Relaxed structures: In3GaP4

One point defect at a time was put into In3GaP4: In-on-Ga antisite; In vacancy (site 1 of 3). The perfect cell has 32 atoms. Its lattice was held, and the atoms relaxed.

A neutral In-on-Ga antisite in In3GaP4 (Cm), 32-atom cell, relaxed in r2SCAN (VASP):
32
Lattice="0 -8.1668 0 3.2963 4.0834 -6.2665 11.8853 -4.0834 6.2926" pbc="T T T"
In 2.774 -2.019 -5.22
In 2.774 2.019 -5.22
P 4.999 -1.948 -3.976
P 4.999 1.948 -3.976
In 5.168 -4.083 -2.587
Ga 5.166 0 -2.599
In 8.684 -6.147 -2.091
In 8.684 -2.02 -2.091
P 7.281 0 -1.466
P 7.415 -4.083 -1.393
P 10.979 -6.138 -0.982
P 10.979 -2.029 -0.982
P 3.376 0 -1.004
P 3.266 -4.083 -0.93
In 11.138 -8.167 0.545
In 3.527 -6.126 0.515
In 11.086 -4.083 0.517
In 3.527 -2.041 0.515
In 7.101 -8.167 1.077
In 7.105 -4.083 1.114
P 13.375 -8.167 1.719
P 5.762 -6.128 1.692
P 13.313 -4.083 1.703
P 5.762 -2.039 1.692
P 9.316 -8.167 2.371
P 9.315 -4.083 2.385
Ga 9.462 -10.211 3.697
Ga 9.462 -6.122 3.697
In 12.906 -8.167 4.184
In 12.952 -4.083 4.186
P 11.568 -10.218 4.809
P 11.568 -6.116 4.809

A neutral In-on-Ga antisite in In3GaP4 (Cm), 32-atom cell, relaxed in PBEsol (VASP):
32
Lattice="0 -8.1361 0 3.2823 4.068 -6.239 11.8331 -4.068 6.264" pbc="T T T"
In 2.767 -2.011 -5.196
In 2.767 2.011 -5.196
P 4.98 -1.942 -3.957
P 4.98 1.942 -3.957
In 5.144 -4.068 -2.575
Ga 5.142 0 -2.586
In 8.643 -6.125 -2.082
In 8.643 -2.011 -2.082
P 7.247 0 -1.457
P 7.382 -4.068 -1.386
P 10.929 -6.116 -0.98
P 10.929 -2.02 -0.98
P 3.358 0 -0.999
P 3.249 -4.068 -0.925
In 11.093 -8.136 0.541
In 3.512 -6.104 0.512
In 11.035 -4.068 0.509
In 3.512 -2.032 0.512
In 7.076 -8.136 1.074
In 7.075 -4.068 1.112
P 13.321 -8.136 1.712
P 5.738 -6.107 1.685
P 13.254 -4.068 1.693
P 5.738 -2.029 1.685
P 9.281 -8.136 2.359
P 9.278 -4.068 2.372
Ga 9.417 -10.173 3.674
Ga 9.417 -6.1 3.674
In 12.845 -8.136 4.167
In 12.894 -4.068 4.167
P 11.516 -10.181 4.787
P 11.516 -6.092 4.787

A neutral In vacancy (site 1 of 3) in In3GaP4 (Cm), 32-atom cell, spin-polarized, relaxed in r2SCAN (VASP):
31
Lattice="0 -8.1668 0 3.2963 4.0834 -6.2665 11.8853 -4.0834 6.2926" pbc="T T T"
In 2.831 -2.042 -5.166
In 2.816 2.042 -5.195
P 5.038 2.042 -3.905
P 4.965 -2.042 -3.759
Ga 5.219 -4.112 -2.548
Ga 5.219 0.029 -2.548
In 8.65 -2.042 -2.262
In 8.666 -6.125 -2.105
In 1.123 -4.09 -2.087
In 1.123 0.007 -2.087
P 7.326 -4.075 -1.442
P 7.326 -0.009 -1.442
P 10.969 -6.125 -0.982
P 3.427 -4.076 -0.992
P 10.934 -2.042 -1.035
P 3.427 -0.007 -0.992
In 11.093 -8.184 0.52
In 11.093 -4.067 0.52
In 3.572 -2.042 0.543
In 7.018 -8.052 1.11
In 7.018 -4.198 1.11
P 5.415 -6.125 1.476
P 13.341 -8.173 1.701
P 13.341 -4.077 1.701
P 5.815 -2.042 1.69
P 9.287 -8.153 2.369
P 9.287 -4.097 2.369
Ga 9.46 -10.209 3.694
Ga 9.485 -6.125 3.708
P 11.595 -10.209 4.829
P 11.613 -6.125 4.821

A neutral In vacancy (site 1 of 3) in In3GaP4 (Cm), 32-atom cell, spin-polarized, relaxed in PBEsol (VASP) (doubtful):
31
Lattice="0 -8.1361 0 3.2823 4.068 -6.239 11.8331 -4.068 6.264" pbc="T T T"
In 2.852 -2.034 -5.152
In 2.818 2.034 -5.166
P 5.04 2.034 -3.908
P 5.018 -2.034 -3.804
Ga 5.151 -4.091 -2.543
Ga 5.151 0.023 -2.543
In 8.602 -2.034 -2.238
In 8.605 -6.102 -2.109
In 1.17 -4.087 -2.046
In 1.17 0.019 -2.046
P 7.274 -4.062 -1.44
P 7.274 -0.006 -1.44
P 10.907 -6.102 -0.983
P 10.895 -2.034 -1.03
P 3.434 -4.227 -0.898
P 3.434 0.159 -0.898
In 3.534 -2.034 0.446
In 11.05 -8.149 0.52
In 11.05 -4.055 0.52
In 6.966 -8.016 1.1
In 6.966 -4.188 1.1
P 5.314 -6.102 1.457
P 13.296 -8.136 1.706
P 13.296 -4.068 1.706
P 5.758 -2.034 1.662
P 9.24 -8.117 2.353
P 9.24 -4.087 2.353
Ga 9.405 -10.17 3.668
Ga 9.464 -6.102 3.693
P 11.536 -10.17 4.79
P 11.595 -6.102 4.8
